Relaxed structures: TaNbNi2Al4

Biaxial strain was applied to TaNbNi2Al4 in the (001) plane. Positive strain is tensile. Indices refer to the conventional cell of the ordered crystal (Cm). On the tetragonal axes of the simpler crystal in which Nb and Ta aren't told apart, (001) is of the type {101}. The atoms and the rest of the lattice relaxed, so that the only stress is the imposed one.

TaNbNi2Al4 (Cm), +0.75% biaxial strain in the (001) plane, relaxed in PBEsol (VASP):
{"group": "Cm", "cell": {"a": 8.994, "b": 3.793, "c": 7.505, "beta": 115.11}, "sites": [["Al", "2a", 0.005, 0.5, 0.249], ["Al", "2a", 0.2477, 0, 0.8809], ["Al", "2a", 0.2513, 0, 0.3704], ["Al", "2a", 0.4972, 0, 0.7505], ["Nb", "2a", 0.4938, 0.5, 0.9934], ["Ni", "2a", 0.2403, 0.5, 0.6146], ["Ni", "2a", 0.2612, 0.5, 0.138], ["Ta", "2a", 0.0035, 0, 0.5032]]}

TaNbNi2Al4 (Cm), +1.5% biaxial strain in the (001) plane, relaxed in PBEsol (VASP):
{"group": "Cm", "cell": {"a": 9.061, "b": 3.821, "c": 7.433, "beta": 115.22}, "sites": [["Al", "2a", 0.0014, 0.5, 0.7524], ["Al", "2a", 0.0066, 0.5, 0.2495], ["Al", "2a", 0.2475, 0, 0.8816], ["Al", "2a", 0.251, 0, 0.3705], ["Nb", "2a", 0.4914, 0.5, 0.9918], ["Ni", "2a", 0.2407, 0.5, 0.6153], ["Ni", "2a", 0.2598, 0.5, 0.1373], ["Ta", "2a", 0.0017, 0, 0.5015]]}

TaNbNi2Al4 (Cm), +2.25% biaxial strain in the (001) plane, relaxed in PBEsol (VASP):
{"group": "Cm", "cell": {"a": 9.128, "b": 3.849, "c": 7.369, "beta": 115.39}, "sites": [["Al", "2a", 0.0049, 0.5, 0.7539], ["Al", "2a", 0.0085, 0.5, 0.2501], ["Al", "2a", 0.2472, 0, 0.8826], ["Al", "2a", 0.2508, 0, 0.3707], ["Nb", "2a", 0.489, 0.5, 0.99], ["Ni", "2a", 0.2411, 0.5, 0.6162], ["Ni", "2a", 0.2583, 0.5, 0.1367], ["Ta", "2a", 0.0001, 0, 0.4999]]}

TaNbNi2Al4 (Cm), +2.25% biaxial strain in the (001) plane, other dimensions held, relaxed in PBEsol (VASP):
{"group": "Cm", "cell": {"a": 9.128, "b": 3.849, "c": 7.6, "beta": 115.45}, "sites": [["Al", "2a", 0.0059, 0.5, 0.2488], ["Al", "2a", 0.2473, 0, 0.8824], ["Al", "2a", 0.2515, 0, 0.3695], ["Al", "2a", 0.4967, 0, 0.75], ["Nb", "2a", 0.4926, 0.5, 0.9917], ["Ni", "2a", 0.2377, 0.5, 0.6132], ["Ni", "2a", 0.2641, 0.5, 0.141], ["Ta", "2a", 0.0041, 0, 0.5033]]}
